Computed properties of Pb3ZrNb2O9 (P4mm)

This crystal was derived from Pb3ZrTi2O9 (P4mm; itself made from PbTiO3 by substitution) by replacing Ti by Nb.

Method
We optimised the atoms and lattice with plane-wave PBEsol, keeping the symmetry.

Computing times, on virtual CPUs of a shared Intel Xeon (Granite Rapids) server
Method | k-points | One run
PBEsol | 9×9×3 | 2.6 min on 1 CPU
r2SCAN | 9×9×3 | 5.4 min on 2 CPUs
HSE06 | 5×5×2 | 5.2 min on 2 CPUs
One run is the wall time to compute the 15-atom cell from scratch, at fixed geometry with those k-points, plus any analysis of its bands, orbitals and charges, which differs between methods.

The density of states is a broadened average over interpolated bands, and can be 20% or more from the value at the Fermi level itself.

Properties
Property | PBEsol
Formation energy (eV/atom) | −2.194
Volume per atom (Å³) | 13.64
Density of states within 0.4 eV of E_F (states/eV per atom) | 0.29

It has no band gap in PBEsol, and the states at the Fermi level are mainly Nb d. The machine-learned potential MACE-MPA-0 has no result, as it relaxes the parent to another structure.

Structure
data_Pb3ZrNb2O9
_symmetry_space_group_name_H-M 'P4mm'
_symmetry_Int_Tables_number 99
_cell_length_a 4.079
_cell_length_b 4.079
_cell_length_c 12.293
_cell_angle_alpha 90
_cell_angle_beta 90
_cell_angle_gamma 90
loop_
_atom_site_label
_atom_site_fract_x
_atom_site_fract_y
_atom_site_fract_z
O1 0 0.5 0.1623
O2 0.5 0.5 0.3473
O3 0 0.5 0.5112
O4 0.5 0.5 0.678
O5 0 0.5 0.836
O6 0.5 0.5 0.0028
Nb1 0.5 0.5 0.5164
Nb2 0.5 0.5 0.8432
Zr1 0.5 0.5 0.1807
Pb1 0 0 0.0297
Pb2 0 0 0.3735
Pb3 0 0 0.6997